NbVWS8 (Cm)

NbVWS8 was built from NbVWO8 (Cm; itself made from V2MoO8 by substitution) by replacing O by S.

VASP relaxed the cell in PBEsol, with PBE PAW potentials (S, V_sv, Nb_sv, W_sv), a 520 eV cutoff, Gaussian smearing of 0.1 eV. That geometry also served for r2SCAN (VASP). A copy was also relaxed with the machine-learned potential PET-MAD-S 1.6.

Computing times, on virtual CPUs of a shared AMD EPYC server
Method | k-points | One run
PBEsol (VASP) | 6×6×6 | 3.2 min on 8 CPUs
r2SCAN (VASP) | 6×6×6 | 9.1 min on 8 CPUs
PET-MAD-S 1.6 | n/a | under 1 s on 1 CPU
One run is the wall time to compute the 11-atom cell from scratch, at fixed geometry with those k-points, plus any analysis of its bands, orbitals and charges, which differs between methods.

The cell's proportions changed by 34% as it relaxed. A machine-learned potential finds that this structure, once disturbed, distorts and gains at least 14 meV per atom. The formation energy's elemental references include the S8 molecule. The density of states is a broadened average over interpolated bands, and can be 20% or more from the value at the Fermi level itself.

Property | Method and value
Formation energy (eV/atom) | PBEsol gives −0.410
Volume per atom (Å³) | PBEsol gives 26.74, PET-MAD-S 1.6 gives 28.52
Density of states within 0.4 eV of E_F (states/eV per atom) | PBEsol gives 0.29, r2SCAN gives 0.24

It has no band gap in PBEsol, and the states at the Fermi level are mainly S p. Local-orbital PBEsol in the program SIESTA disagrees on the formation energy, giving −0.556 eV/atom.

At 0 K, PET-MAD-S 1.6 finds it unstable, with imaginary vibration at the zone centre (down to 108i cm⁻¹).

The crystal is monoclinic (Cm). Its primitive cell in POSCAR format:
NbVWS8
1.0
0 4.4699 0
-0.0174 0 5.8466
11.2541 -2.2349 -0.0168
S V Nb W
8 1 1 1
Direct
0.5022 0.5693 0.0044
0.7883 0.0744 0.5766
0.5983 0.083 0.1966
0.3134 0.5621 0.6268
0.205 0.0552 0.4101
0.6842 0.5969 0.3684
0.4058 0.0858 0.8116
0.002 0.0309 0.004
0.6885 0.9391 0.3771
0.3102 0.9287 0.6204
0.502 0.9275 0.0041